Relaxed structures: Ge2As2O

In Ge2As2O, a fraction x of the Ge atoms was replaced by Ti. Every composition used one cell of 10 atoms with 4 of these sites, and the atoms and the lattice relaxed.

Ge2As2O (Cmc21), relaxed in PBE (VASP):
{"group": "Cmc2_1", "cell": {"a": 10.734, "b": 6.697, "c": 6.353}, "sites": [["As", "8b", 0.1457, 0.2011, 0.8488], ["Ge", "8b", 0.1506, 0.157, 0.2404], ["O", "4a", 0, 0.2556, 0.3289]]}
